Relaxed structures: YPt2In

The outermost plane of In on both faces of a (010) film of YPt2In was replaced by Al, Ga or Cd. The film has 16 atoms in its cell. They relaxed, at the in-plane lattice that an earlier step gave it.

A (010) film of YPt2In, about 9 Å thick (on the ordered crystal's own axes), relaxed in PBEsol:
16
Lattice="6.8379 -0.0028 0 -1.9256 5.2747 0 0 0 19.5434" pbc="T T F"
In 5.866 1.248 6.36
Pt 0.981 3.562 6.576
Pt 3.944 3.683 6.586
Y 2.559 1.176 6.676
In -0.949 4.238 8.532
Pt 0.536 1.687 8.63
Pt 4.421 1.82 8.702
Y 2.476 4.142 8.839
Y 2.437 1.129 10.704
Pt 0.492 3.452 10.842
Pt 4.377 3.585 10.914
In 5.861 1.034 11.012
Y 2.354 4.096 12.867
Pt 0.969 1.589 12.957
Pt 3.931 1.71 12.967
In -0.953 4.024 13.184

A (010) film of YPt2In, about 9 Å thick (on the ordered crystal's own axes), relaxed in r2SCAN:
16
Lattice="6.8379 -0.0028 0 -1.9256 5.2747 0 0 0 19.5434" pbc="T T F"
In 5.872 1.266 6.322
Pt 0.892 3.569 6.526
Pt 4.019 3.689 6.545
Y 2.541 1.204 6.61
In -0.943 4.235 8.548
Pt 0.554 1.673 8.632
Pt 4.413 1.805 8.68
Y 2.461 4.131 8.782
Y 2.451 1.141 10.762
Pt 0.499 3.467 10.864
Pt 4.359 3.599 10.912
In 5.855 1.037 10.995
Y 2.371 4.067 12.933
Pt 0.893 1.582 12.999
Pt 4.02 1.703 13.018
In -0.959 4.006 13.221

A (010) film of YPt2In, about 9 Å thick (on the ordered crystal's own axes), with Al for the outermost In, relaxed in PBEsol:
16
Lattice="6.8379 -0.0028 0 -1.9256 5.2747 0 0 0 19.8239" pbc="T T F"
Y 2.072 1.037 6.479
Pt 0.453 3.386 6.65
Pt 4.796 4.531 6.804
Al 5.785 1.508 7.265
Y 2.482 4.217 8.429
Pt 3.779 1.673 8.662
Pt 0.952 1.743 8.986
In -0.805 4.168 9.166
In 5.718 1.103 10.658
Pt 3.961 3.529 10.838
Pt 1.133 3.599 11.161
Y 2.43 1.055 11.395
Al -0.873 3.764 12.559
Pt 0.116 0.741 13.02
Pt 4.46 1.886 13.174
Y 2.84 4.234 13.345

A (010) film of YPt2In, about 9 Å thick (on the ordered crystal's own axes), with Al for the outermost In, relaxed in r2SCAN:
16
Lattice="6.8379 -0.0028 0 -1.9256 5.2747 0 0 0 19.8239" pbc="T T F"
Y 2.099 1.04 6.433
Pt 0.465 3.378 6.591
Pt 4.79 4.537 6.732
Al 5.802 1.501 7.219
Y 2.493 4.2 8.413
Pt 3.821 1.665 8.639
Pt 0.943 1.73 8.979
In -0.819 4.15 9.121
In 5.732 1.122 10.703
Pt 3.969 3.542 10.845
Pt 1.091 3.607 11.185
Y 2.42 1.072 11.411
Al -0.889 3.771 12.605
Pt 0.123 0.734 13.092
Pt 4.448 1.894 13.233
Y 2.813 4.232 13.391

A (010) film of YPt2In, about 9 Å thick (on the ordered crystal's own axes), with Ga for the outermost In, relaxed in PBEsol:
16
Lattice="6.8379 -0.0028 0 -1.9256 5.2747 0 0 0 19.8239" pbc="T T F"
Y 2.458 1.279 6.734
Pt 0.447 3.454 6.731
Pt 4.364 3.81 6.764
Ga 5.947 1.026 6.859
Pt 4.377 1.809 8.706
Y 2.418 4.14 8.749
Pt 0.648 1.763 8.877
In -0.913 4.334 8.918
In 5.826 0.938 10.906
Pt 4.264 3.508 10.947
Y 2.494 1.132 11.075
Pt 0.536 3.463 11.118
Ga -1.035 4.246 12.965
Pt 0.549 1.462 13.06
Pt 4.466 1.818 13.093
Y 2.454 3.993 13.09

A (010) film of YPt2In, about 9 Å thick (on the ordered crystal's own axes), with Ga for the outermost In, relaxed in r2SCAN:
16
Lattice="6.8379 -0.0028 0 -1.9256 5.2747 0 0 0 19.8239" pbc="T T F"
Y 2.46 1.271 6.676
Pt 0.447 3.443 6.69
Pt 4.369 3.836 6.723
Ga 5.948 1.039 6.831
Pt 4.376 1.801 8.683
Y 2.419 4.135 8.726
Pt 0.657 1.742 8.871
In -0.909 4.309 8.903
In 5.822 0.963 10.92
Pt 4.255 3.53 10.953
Y 2.493 1.136 11.098
Pt 0.537 3.47 11.141
Ga -1.036 4.233 12.993
Pt 0.543 1.436 13.101
Pt 4.465 1.829 13.134
Y 2.453 4.001 13.148

A (010) film of YPt2In, about 9 Å thick (on the ordered crystal's own axes), with Cd for the outermost In, relaxed in PBEsol:
16
Lattice="6.8379 -0.0028 0 -1.9256 5.2747 0 0 0 19.8239" pbc="T T F"
Cd 5.74 1.112 6.517
Pt 3.951 3.585 6.731
Pt 1.119 3.653 6.75
Y 2.523 1.164 6.854
In -0.927 4.211 8.621
Pt 0.478 1.67 8.712
Pt 4.411 1.824 8.895
Y 2.539 4.168 9.035
Y 2.373 1.104 10.789
Pt 0.501 3.448 10.929
Pt 4.435 3.602 11.112
In 5.84 1.061 11.203
Y 2.389 4.108 12.97
Pt 3.794 1.619 13.074
Pt 0.961 1.687 13.093
Cd -0.827 4.159 13.307

A (010) film of YPt2In, about 9 Å thick (on the ordered crystal's own axes), with Cd for the outermost In, relaxed in r2SCAN:
16
Lattice="6.8379 -0.0028 0 -1.9256 5.2747 0 0 0 19.8239" pbc="T T F"
Cd 5.864 1.335 6.417
Pt 1.024 3.605 6.676
Pt 3.901 3.72 6.686
Y 2.588 1.183 6.796
In -0.947 4.214 8.606
Pt 0.525 1.647 8.735
Pt 4.435 1.807 8.855
Y 2.495 4.142 9.001
Y 2.417 1.129 10.823
Pt 0.478 3.465 10.969
Pt 4.387 3.625 11.089
In 5.86 1.057 11.218
Y 2.324 4.088 13.028
Pt 1.011 1.552 13.138
Pt 3.888 1.667 13.147
Cd -0.952 3.937 13.407
